Relaxed structures: Hf4ZrN5

In Hf4ZrN5, a fraction x of the N atoms was replaced by C. Every composition used one cell of 10 atoms with 5 of these sites, and the atoms and the lattice relaxed.

Hf4ZrN5 (Immm), relaxed in rev-vdW-DF2 (CP2K):
{"group": "Immm", "cell": {"a": 3.201, "b": 4.531, "c": 16.033}, "sites": [["Hf", "4i", 0, 0, 0.2002], ["Hf", "4i", 0, 0, 0.4007], ["N", "2d", 0, 0.5, 0], ["N", "4j", 0, 0.5, 0.1997], ["N", "4j", 0, 0.5, 0.3959], ["Zr", "2a", 0, 0, 0]]}

Hf4ZrCN4 (Imm2), relaxed in PBEsol (Quantum ESPRESSO):
{"group": "Imm2", "cell": {"a": 3.208, "b": 4.53, "c": 16.02}, "sites": [["C", "2b", 0, 0.5, 0.6018], ["Hf", "2a", 0, 0, 0.1993], ["Hf", "2a", 0, 0, 0.4008], ["Hf", "2a", 0, 0, 0.5996], ["Hf", "2a", 0, 0, 0.7998], ["N", "2b", 0, 0.5, 0.2008], ["N", "2b", 0, 0.5, 0.3963], ["N", "2b", 0, 0.5, 0.8016], ["N", "2b", 0, 0.5, 0.9994], ["Zr", "2a", 0, 0, 0.0004]]}

Hf4ZrCN4 (Imm2), relaxed in rev-vdW-DF2 (CP2K):
{"group": "Imm2", "cell": {"a": 3.224, "b": 4.553, "c": 16.102}, "sites": [["C", "2b", 0, 0.5, 0.6028], ["Hf", "2a", 0, 0, 0.1992], ["Hf", "2a", 0, 0, 0.4009], ["Hf", "2a", 0, 0, 0.5996], ["Hf", "2a", 0, 0, 0.7998], ["N", "2b", 0, 0.5, 0.2009], ["N", "2b", 0, 0.5, 0.3951], ["N", "2b", 0, 0.5, 0.8018], ["N", "2b", 0, 0.5, 0.9994], ["Zr", "2a", 0, 0, 0.0006]]}

Hf4ZrC4N (Imm2), relaxed in r2SCAN (VASP):
{"group": "Imm2", "cell": {"a": 3.274, "b": 4.62, "c": 16.378}, "sites": [["C", "2b", 0, 0.5, 0.2013], ["C", "2b", 0, 0.5, 0.397], ["C", "2b", 0, 0.5, 0.6035], ["C", "2b", 0, 0.5, 0.9981], ["Hf", "2a", 0, 0, 0.1987], ["Hf", "2a", 0, 0, 0.4013], ["Hf", "2a", 0, 0, 0.6004], ["Hf", "2a", 0, 0, 0.7997], ["N", "2b", 0, 0.5, 0.8001], ["Zr", "2a", 0, 0, 0]]}

Hf4ZrC4N (Imm2), relaxed in PBEsol (Quantum ESPRESSO):
{"group": "Imm2", "cell": {"a": 3.256, "b": 4.595, "c": 16.281}, "sites": [["C", "2b", 0, 0.5, 0.2011], ["C", "2b", 0, 0.5, 0.3976], ["C", "2b", 0, 0.5, 0.6029], ["C", "2b", 0, 0.5, 0.9983], ["Hf", "2a", 0, 0, 0.199], ["Hf", "2a", 0, 0, 0.401], ["Hf", "2a", 0, 0, 0.6002], ["Hf", "2a", 0, 0, 0.7998], ["N", "2b", 0, 0.5, 0.8001], ["Zr", "2a", 0, 0, 0.0001]]}

Hf4ZrC4N (Imm2), relaxed in rev-vdW-DF2 (CP2K):
{"group": "Imm2", "cell": {"a": 3.272, "b": 4.619, "c": 16.369}, "sites": [["C", "2b", 0, 0.5, 0.2012], ["C", "2b", 0, 0.5, 0.3968], ["C", "2b", 0, 0.5, 0.6036], ["C", "2b", 0, 0.5, 0.9982], ["Hf", "2a", 0, 0, 0.1989], ["Hf", "2a", 0, 0, 0.401], ["Hf", "2a", 0, 0, 0.6004], ["Hf", "2a", 0, 0, 0.7997], ["N", "2b", 0, 0.5, 0.8001], ["Zr", "2a", 0, 0, 0.0001]]}

Hf4ZrC5 (Immm), relaxed in PBEsol (Quantum ESPRESSO):
{"group": "Immm", "cell": {"a": 3.269, "b": 4.619, "c": 16.34}, "sites": [["C", "2d", 0, 0.5, 0], ["C", "4j", 0, 0.5, 0.2], ["C", "4j", 0, 0.5, 0.3989], ["Hf", "4i", 0, 0, 0.2003], ["Hf", "4i", 0, 0, 0.3997], ["Zr", "2a", 0, 0, 0]]}

Hf4ZrC5 (Immm), relaxed in rev-vdW-DF2 (CP2K):
{"group": "Immm", "cell": {"a": 3.286, "b": 4.645, "c": 16.427}, "sites": [["C", "2d", 0, 0.5, 0], ["C", "4j", 0, 0.5, 0.2], ["C", "4j", 0, 0.5, 0.3983], ["Hf", "4i", 0, 0, 0.2005], ["Hf", "4i", 0, 0, 0.3996], ["Zr", "2a", 0, 0, 0]]}
